Relaxed structures: LiMoO2

Films of LiMoO2 were cut with (10-10) or (11-20) faces. Each has the bulk's composition, and bare surfaces. The in-plane lattice was held at the bulk's, and all atoms relaxed.

LiMoO2 (R-3m), relaxed in r2SCAN:
{"group": "R-3m", "cell": {"a": 2.768, "c": 16.072}, "sites": [["Li", "3a", 0, 0, 0], ["Mo", "3b", 0, 0, 0.5], ["O", "6c", 0, 0, 0.2533]]}

The (10-10) surface of LiMoO2 (R-3m), 8.0 Å film, relaxed in r2SCAN:
40
Lattice="16.0707 0 0 0 2.7681 0 0 0 20.1705" pbc="T T F"
O 1.713 1.384 6.238
O 9.494 1.384 6.557
Mo 13.455 1.384 6.578
Li 5.786 1.384 6.749
Li 10.869 0 6.783
O 14.891 0 7.114
Mo 2.723 0 7.231
O 6.871 0 7.254
Li 0.169 1.384 7.402
O 4.225 1.384 7.726
Mo 8.273 1.384 7.793
O 11.959 1.384 7.927
O 1.332 0 8.666
Mo 13.386 0 8.655
Li 5.539 0 8.993
O 9.07 0 9.066
Mo 2.789 1.384 9.358
O 14.599 1.384 9.746
O 6.707 1.384 9.803
Li 10.814 1.384 9.926
Li 15.972 0 10.245
O 4.009 0 10.367
O 12.188 0 10.424
Mo 7.927 0 10.812
O 1.646 1.384 11.105
Li 5.176 1.384 11.178
O 9.384 1.384 11.504
Mo 13.4 1.384 11.515
O 14.827 0 12.243
Mo 2.442 0 12.377
O 6.491 0 12.444
Li 10.547 0 12.769
O 3.845 1.384 12.916
Mo 7.993 1.384 12.94
O 11.895 1.384 13.057
Li 4.93 0 13.422
Li 15.917 1.384 13.387
O 1.221 0 13.614
Mo 13.332 0 13.593
O 9.003 0 13.932

The (10-10) surface of LiMoO2 (R-3m), 8.0 Å film, relaxed in PBEsol:
40
Lattice="16.0435 0 0 0 2.7563 0 0 0 20.1705" pbc="T T F"
O 1.787 1.378 6.267
O 9.464 1.378 6.614
Mo 13.453 1.378 6.596
Li 5.7 1.378 6.696
Li 10.836 0 6.791
O 14.874 0 7.138
Mo 2.836 0 7.206
O 6.848 0 7.255
Li 0.241 1.378 7.379
Mo 8.216 1.378 7.831
O 4.289 1.378 7.92
O 11.971 1.378 7.936
O 1.383 0 8.644
Mo 13.382 0 8.677
Li 5.517 0 8.96
O 9.061 0 9.08
Mo 2.786 1.378 9.34
O 6.759 1.378 9.751
O 14.58 1.378 9.758
Li 10.75 1.378 9.906
Li 15.991 0 10.264
O 3.938 0 10.419
O 12.161 0 10.412
Mo 7.911 0 10.831
O 1.636 1.378 11.091
Li 5.181 1.378 11.211
O 9.315 1.378 11.527
Mo 13.359 1.378 11.494
O 14.77 0 12.234
Mo 2.481 0 12.34
O 6.408 0 12.25
Li 10.457 0 12.792
O 3.85 1.378 12.916
Mo 7.862 1.378 12.964
O 11.867 1.378 13.033
Li 15.905 1.378 13.38
Li 4.997 0 13.474
O 1.234 0 13.557
Mo 13.288 0 13.574
O 8.91 0 13.904
